Relaxed structures: Y2Se3

Shear strain was applied to Y2Se3 between [1-100] and [0001]. The strain is the decrease of the right angle between them, in hundredths of a radian. Only the atoms relaxed in the strained cells.

Y2Se3 (P-3m1), relaxed in LDA (GPAW):
{"group": "P-3m1", "cell": {"a": 4.411, "c": 7.395}, "sites": [["Se", "1a", 0, 0, 0], ["Se", "2d", "1/3", "2/3", 0.6366], ["Y", "2d", "1/3", "2/3", 0.2333]]}

Y2Se3 (P-3m1), +0.75% shear strain between [1-100] and [0001], relaxed in PBEsol (VASP):
{"group": "C2/m", "cell": {"a": 7.721, "b": 4.458, "c": 7.495, "beta": 90.43}, "sites": [["Se", "2a", 0, 0, 0], ["Se", "4i", 0.1667, 0.5, 0.6372], ["Y", "4i", 0.1658, 0.5, 0.2338]]}

Y2Se3 (P-3m1), +1.5% shear strain between [1-100] and [0001], relaxed in PBEsol (VASP):
{"group": "C2/m", "cell": {"a": 7.721, "b": 4.458, "c": 7.495, "beta": 90.86}, "sites": [["Se", "2a", 0, 0, 0], ["Se", "4i", 0.1667, 0.5, 0.6372], ["Y", "4i", 0.165, 0.5, 0.2339]]}

Y2Se3 (P-3m1), +2.25% shear strain between [1-100] and [0001], relaxed in PBEsol (VASP):
{"group": "C2/m", "cell": {"a": 7.722, "b": 4.458, "c": 7.495, "beta": 91.29}, "sites": [["Se", "2a", 0, 0, 0], ["Se", "4i", 0.1668, 0.5, 0.6372], ["Y", "4i", 0.1642, 0.5, 0.234]]}

Y2Se3 (P-3m1), +2.25% shear strain between [1-100] and [0001], relaxed in LDA (GPAW):
{"group": "C2/m", "cell": {"a": 7.641, "b": 4.411, "c": 7.395, "beta": 91.29}, "sites": [["Se", "2a", 0, 0, 0], ["Se", "4i", 0.1667, 0.5, 0.6365], ["Y", "4i", 0.1643, 0.5, 0.2334]]}
